Relaxed structures: LiCeCu2P2

Films of LiCeCu2P2 with (11-20) faces were cut to different thicknesses. Each has the bulk's composition, and bare surfaces. The in-plane lattice was held at the bulk's, and all atoms relaxed.

LiCeCu2P2 (P-3m1), spin-polarized, relaxed in PBEsol:
{"group": "P-3m1", "cell": {"a": 3.953, "c": 6.637}, "sites": [["Ce", "1b", 0, 0, 0.5], ["Cu", "2d", "1/3", "2/3", 0.1623], ["Li", "1a", 0, 0, 0], ["P", "2d", "1/3", "2/3", 0.7704]]}

The (11-20) surface of LiCeCu2P2 (P-3m1), 4.0 Å film, spin-polarized, relaxed in PBEsol:
12
Lattice="6.6371 0 0 0 6.8465 0 0 0 14.9764" pbc="T T F"
Li 0 3.423 5.962
P 1.521 1.25 6.457
P 5.116 5.596 6.457
Cu 5.849 0.922 6.756
Ce 3.319 3.423 6.791
Cu 0.788 5.924 6.756
Ce 3.319 0 8.185
Cu 0.788 2.501 8.22
Cu 5.849 4.345 8.22
P 5.116 2.173 8.519
P 1.521 4.673 8.519
Li 0 0 9.015

The (11-20) surface of LiCeCu2P2 (P-3m1), 5.9 Å film, spin-polarized, relaxed in PBEsol:
18
Lattice="6.6371 0 0 0 6.8465 0 0 0 16.9529" pbc="T T F"
Li 0 3.423 6.425
P 1.494 1.244 6.455
Ce 3.319 3.423 6.549
P 5.143 5.603 6.455
Cu 5.774 0.973 6.625
Cu 0.863 5.873 6.625
Li 0 0 8.476
Ce 3.319 0 8.476
P 5.102 2.246 8.476
Cu 1.121 2.322 8.476
Cu 5.516 4.525 8.476
P 1.535 4.601 8.476
Cu 5.774 0.973 10.328
Cu 0.863 5.873 10.328
Ce 3.319 3.423 10.404
P 1.494 1.244 10.498
Li 0 3.423 10.528
P 5.143 5.603 10.498

The (11-20) surface of LiCeCu2P2 (P-3m1), 7.9 Å film, spin-polarized, relaxed in PBEsol:
24
Lattice="6.6371 0 0 0 6.8465 0 0 0 18.9293" pbc="T T F"
P 1.492 1.227 6.436
P 5.145 5.62 6.436
Li 0 3.423 6.546
Ce 3.319 3.423 6.546
Cu 5.83 0.958 6.723
Cu 0.807 5.889 6.723
Ce 3.319 0 8.349
P 5.067 2.301 8.432
P 1.57 4.545 8.432
Cu 1.238 2.243 8.491
Cu 5.399 4.604 8.491
Li 0 0 8.75
Li 0 3.423 10.18
Cu 5.399 1.18 10.438
Cu 1.238 5.666 10.438
P 1.57 1.122 10.497
P 5.067 5.724 10.497
Ce 3.319 3.423 10.58
Cu 0.807 2.466 12.206
Cu 5.83 4.381 12.206
Li 0 0 12.383
Ce 3.319 0 12.383
P 5.145 2.196 12.494
P 1.492 4.65 12.494
